Monoclinic CdMg3ZnTe5 from first principles

This crystal was built from CdZn4Te5 (R3m; itself made from CdZn4Se5 by substitution) by replacing 75% of the Zn by Mg in an ordered pattern.

Method
We optimised the atoms and lattice with plane-wave PBEsol in VASP, keeping the symmetry. We then ran the hybrid HSE06 (VASP) on the result.

Computing times, on virtual CPUs of a shared server
Method | k-points | One run
PBEsol (VASP) | 5×3×1 | 5.9 min on 1 CPU
HSE06 (VASP) | 3×2×1 | 12 min on 2 CPUs
One run is the wall time to compute the 20-atom cell from scratch, at fixed geometry with those k-points, plus any analysis of its bands, orbitals and charges, which differs between methods.

Spin-orbit coupling is left out of the properties listed below, though the crystal holds Te.

Structure
The crystal is monoclinic (Pm). Its primitive cell in POSCAR format:
CdMg3ZnTe5
1.0
4.5044 0 0
0 -7.8264 0.0133
0 2.6404 -18.4071
Mg Zn Cd Te
6 2 2 10
Direct
0.5 0.9044 0.2055
0 0.3995 0.2044
0 0.8001 0.4035
0 0.199 0.5949
0.5 0.0951 0.795
0 0.5987 0.7947
0.5 0.3064 0.4025
0.5 0.6967 0.5971
0 0.9991 0.0008
0.5 0.5 0.0018
0 0.0501 0.1528
0.5 0.5529 0.1545
0.5 0.9669 0.3572
0 0.4422 0.356
0 0.8388 0.5545
0.5 0.3611 0.5459
0 0.2482 0.7457
0.5 0.7448 0.7409
0.5 0.1481 0.9463
0 0.6479 0.9461

Properties
Band gap (eV): PBEsol gives 1.41, HSE06 gives 2.34
Formation energy (eV/atom): PBEsol gives −0.635
Volume per atom (Å³): PBEsol gives 32.44

In PBEsol the gap is direct in this ordered cell; the valence edge is mainly Te p; the conduction edge is mainly Te s and Zn s. Local-orbital PBE+D3 in the program CP2K has no result, as it failed a test of convergence.

Stability
At 0 K, the machine-learned potential PET-OMat-S finds no imaginary vibration in a supercell of 80 atoms. Its PBEsol energy of mixing from CdZn4Te5 and CdMg4Te5 in the Cm structure is +9 meV/atom.